Relaxed structures: RuCoNiSi6

Hydrostatic pressure was applied to RuCoNiSi6. The atoms and the lattice relaxed at each pressure.

RuCoNiSi6 (Imm2), unstable to distortion according to a learned potential, relaxed in PBEsol (GPAW):
{"group": "Imm2", "cell": {"a": 3.786, "b": 5.557, "c": 11.502}, "sites": [["Co", "2a", 0, 0, 0.0033], ["Ni", "2a", 0, 0, 0.6638], ["Ru", "2a", 0, 0, 0.3326], ["Si", "4d", 0, 0.2282, 0.8357], ["Si", "4d", 0, 0.2551, 0.1614], ["Si", "4d", 0, 0.2604, 0.503]]}

RuCoNiSi6 (Imm2), at 4 GPa, relaxed in PBEsol (GPAW):
{"group": "Imm2", "cell": {"a": 3.756, "b": 5.527, "c": 11.416}, "sites": [["Co", "2a", 0, 0, 0.0034], ["Ni", "2a", 0, 0, 0.6638], ["Ru", "2a", 0, 0, 0.3326], ["Si", "4d", 0, 0.2278, 0.8356], ["Si", "4d", 0, 0.2553, 0.1614], ["Si", "4d", 0, 0.2604, 0.5031]]}

RuCoNiSi6 (Imm2), at 8 GPa, relaxed in PBEsol (GPAW):
{"group": "Imm2", "cell": {"a": 3.731, "b": 5.499, "c": 11.336}, "sites": [["Co", "2a", 0, 0, 0.0034], ["Ni", "2a", 0, 0, 0.6637], ["Ru", "2a", 0, 0, 0.3326], ["Si", "4d", 0, 0.2277, 0.8355], ["Si", "4d", 0, 0.2557, 0.1614], ["Si", "4d", 0, 0.2605, 0.5032]]}

RuCoNiSi6 (Imm2), at 16 GPa, relaxed in PBEsol (GPAW):
{"group": "Imm2", "cell": {"a": 3.684, "b": 5.45, "c": 11.203}, "sites": [["Co", "2a", 0, 0, 0.0035], ["Ni", "2a", 0, 0, 0.6637], ["Ru", "2a", 0, 0, 0.3326], ["Si", "4d", 0, 0.2272, 0.8353], ["Si", "4d", 0, 0.256, 0.1614], ["Si", "4d", 0, 0.2603, 0.5034]]}
